Relaxed structures: HgZn3SeTe3

In HgZn3SeTe3, a fraction x of the Zn atoms was replaced by Mg. Every composition used one cell of 8 atoms with 3 of these sites, and the atoms and the lattice relaxed.

HgZn3SeTe3 (Amm2), relaxed in HSE06 (our DFT code):
{"group": "Amm2", "cell": {"a": 4.347, "b": 8.699, "c": 12.292}, "sites": [["Hg", "2b", 0.5, 0, 0.7485], ["Se", "2a", 0, 0, 0.3747], ["Te", "2a", 0, 0, 0.887], ["Te", "4e", 0.5, 0.2398, 0.1198], ["Zn", "2b", 0.5, 0, 0.259], ["Zn", "4d", 0, 0.2367, 0.4956]]}

HgZn3SeTe3 (Amm2), relaxed in r2SCAN+D4+SOC (our DFT code):
{"group": "Amm2", "cell": {"a": 4.308, "b": 8.626, "c": 12.186}, "sites": [["Hg", "2b", 0.5, 0, 0.7482], ["Se", "2a", 0, 0, 0.3746], ["Te", "2a", 0, 0, 0.8878], ["Te", "4e", 0.5, 0.2391, 0.1195], ["Zn", "2b", 0.5, 0, 0.2593], ["Zn", "4d", 0, 0.2361, 0.4955]]}

HgZn3SeTe3 (Amm2), relaxed in MS0 (VASP):
{"group": "Amm2", "cell": {"a": 4.321, "b": 8.62, "c": 12.14}, "sites": [["Hg", "2b", 0.5, 0, 0.7534], ["Se", "2a", 0, 0, 0.3712], ["Te", "2a", 0, 0, 0.8904], ["Te", "4e", 0.5, 0.2443, 0.1197], ["Zn", "2b", 0.5, 0, 0.2546], ["Zn", "4d", 0, 0.232, 0.4954]]}

HgZn3SeTe3 (Amm2), relaxed in LDA (CP2K):
{"group": "Amm2", "cell": {"a": 4.265, "b": 8.549, "c": 12.079}, "sites": [["Hg", "2b", 0.5, 0, 0.7481], ["Se", "2a", 0, 0, 0.3744], ["Te", "2a", 0, 0, 0.8889], ["Te", "4e", 0.5, 0.2383, 0.1191], ["Zn", "2b", 0.5, 0, 0.2596], ["Zn", "4d", 0, 0.2355, 0.4954]]}

HgMgZn2SeTe3 (Pm), relaxed in HSE06 (our DFT code):
{"group": "Pm", "cell": {"a": 7.555, "b": 4.395, "c": 7.655, "beta": 108.94}, "sites": [["Hg", "1b", 0.7496, 0.5, 0.2504], ["Mg", "1a", 0.2629, 0, 0.2756], ["Se", "1a", 0.3778, 0, 0.6367], ["Te", "1a", 0.8794, 0, 0.1065], ["Te", "1b", 0.3615, 0.5, 0.1104], ["Te", "1b", 0.8774, 0.5, 0.6354], ["Zn", "1a", 0.7334, 0, 0.7418], ["Zn", "1b", 0.2578, 0.5, 0.7431]]}

HgMgZn2SeTe3 (Pm), relaxed in PBEsol (our DFT code):
{"group": "Pm", "cell": {"a": 7.456, "b": 4.349, "c": 7.601, "beta": 108.73}, "sites": [["Hg", "1b", 0.7491, 0.5, 0.2491], ["Mg", "1a", 0.2658, 0, 0.2798], ["Se", "1a", 0.3787, 0, 0.6414], ["Te", "1a", 0.8803, 0, 0.1036], ["Te", "1b", 0.3591, 0.5, 0.1076], ["Te", "1b", 0.8765, 0.5, 0.6343], ["Zn", "1a", 0.7339, 0, 0.7415], ["Zn", "1b", 0.2566, 0.5, 0.7427]]}

HgMgZn2SeTe3 (Pm), relaxed in r2SCAN (our DFT code):
{"group": "Pm", "cell": {"a": 7.527, "b": 4.382, "c": 7.646, "beta": 108.85}, "sites": [["Hg", "1b", 0.7501, 0.5, 0.2512], ["Mg", "1a", 0.2637, 0, 0.2765], ["Se", "1a", 0.3779, 0, 0.6376], ["Te", "1a", 0.8796, 0, 0.1045], ["Te", "1b", 0.3604, 0.5, 0.1088], ["Te", "1b", 0.8774, 0.5, 0.6364], ["Zn", "1a", 0.733, 0, 0.7418], ["Zn", "1b", 0.2578, 0.5, 0.7433]]}

HgMgZn2SeTe3 (Pm), relaxed in r2SCAN+D4+SOC (our DFT code):
{"group": "Pm", "cell": {"a": 7.484, "b": 4.36, "c": 7.61, "beta": 108.81}, "sites": [["Hg", "1b", 0.7499, 0.5, 0.251], ["Mg", "1a", 0.2643, 0, 0.2773], ["Se", "1a", 0.3778, 0, 0.638], ["Te", "1a", 0.8797, 0, 0.1047], ["Te", "1b", 0.3605, 0.5, 0.1087], ["Te", "1b", 0.8772, 0.5, 0.6356], ["Zn", "1a", 0.7329, 0, 0.7416], ["Zn", "1b", 0.2578, 0.5, 0.7429]]}

HgMg2ZnSeTe3 (Amm2), relaxed in HSE06 (our DFT code):
{"group": "Amm2", "cell": {"a": 4.448, "b": 8.958, "c": 12.504}, "sites": [["Hg", "2b", 0.5, 0, 0.7503], ["Mg", "4d", 0, 0.2327, 0.4941], ["Se", "2a", 0, 0, 0.367], ["Te", "2a", 0, 0, 0.8844], ["Te", "4e", 0.5, 0.2396, 0.1269], ["Zn", "2b", 0.5, 0, 0.2562]]}

HgMg2ZnSeTe3 (Amm2), relaxed in PBEsol (our DFT code):
{"group": "Amm2", "cell": {"a": 4.41, "b": 8.909, "c": 12.4}, "sites": [["Hg", "2b", 0.5, 0, 0.7508], ["Mg", "4d", 0, 0.2307, 0.4939], ["Se", "2a", 0, 0, 0.364], ["Te", "2a", 0, 0, 0.8858], ["Te", "4e", 0.5, 0.2389, 0.128], ["Zn", "2b", 0.5, 0, 0.2556]]}

HgMg2ZnSeTe3 (Amm2), relaxed in LDA (CP2K):
{"group": "Amm2", "cell": {"a": 4.39, "b": 8.865, "c": 12.344}, "sites": [["Hg", "2b", 0.5, 0, 0.7489], ["Mg", "4d", 0, 0.2321, 0.4941], ["Se", "2a", 0, 0, 0.3645], ["Te", "2a", 0, 0, 0.8836], ["Te", "4e", 0.5, 0.2371, 0.1286], ["Zn", "2b", 0.5, 0, 0.2576]]}

HgMg3SeTe3 (Amm2), relaxed in PBEsol (our DFT code):
{"group": "Amm2", "cell": {"a": 4.493, "b": 8.967, "c": 12.589}, "sites": [["Hg", "2b", 0.5, 0, 0.7499], ["Mg", "2b", 0.5, 0, 0.2614], ["Mg", "4d", 0, 0.2337, 0.4946], ["Se", "2a", 0, 0, 0.3723], ["Te", "2a", 0, 0, 0.8815], ["Te", "4e", 0.5, 0.2442, 0.1228]]}

HgMg3SeTe3 (Amm2), relaxed in r2SCAN (our DFT code):
{"group": "Amm2", "cell": {"a": 4.511, "b": 9.013, "c": 12.666}, "sites": [["Hg", "2b", 0.5, 0, 0.7493], ["Mg", "2b", 0.5, 0, 0.2616], ["Mg", "4d", 0, 0.234, 0.4946], ["Se", "2a", 0, 0, 0.373], ["Te", "2a", 0, 0, 0.882], ["Te", "4e", 0.5, 0.2433, 0.1224]]}

HgMg3SeTe3 (Amm2), relaxed in r2SCAN+D4+SOC (our DFT code):
{"group": "Amm2", "cell": {"a": 4.491, "b": 8.971, "c": 12.6}, "sites": [["Hg", "2b", 0.5, 0, 0.7494], ["Mg", "2b", 0.5, 0, 0.2618], ["Mg", "4d", 0, 0.2338, 0.4946], ["Se", "2a", 0, 0, 0.3728], ["Te", "2a", 0, 0, 0.8817], ["Te", "4e", 0.5, 0.2435, 0.1226]]}

HgMg3SeTe3 (Amm2), relaxed in MS0 (VASP):
{"group": "Amm2", "cell": {"a": 4.504, "b": 8.988, "c": 12.643}, "sites": [["Hg", "2b", 0.5, 0, 0.7496], ["Mg", "2b", 0.5, 0, 0.2617], ["Mg", "4d", 0, 0.2347, 0.4946], ["Se", "2a", 0, 0, 0.3733], ["Te", "2a", 0, 0, 0.8792], ["Te", "4e", 0.5, 0.2455, 0.1235]]}

HgMg3SeTe3 (Amm2), relaxed in LDA (CP2K):
{"group": "Amm2", "cell": {"a": 4.482, "b": 8.936, "c": 12.547}, "sites": [["Hg", "2b", 0.5, 0, 0.7518], ["Mg", "2b", 0.5, 0, 0.2598], ["Mg", "4d", 0, 0.232, 0.4948], ["Se", "2a", 0, 0, 0.3711], ["Te", "2a", 0, 0, 0.8822], ["Te", "4e", 0.5, 0.2465, 0.1228]]}
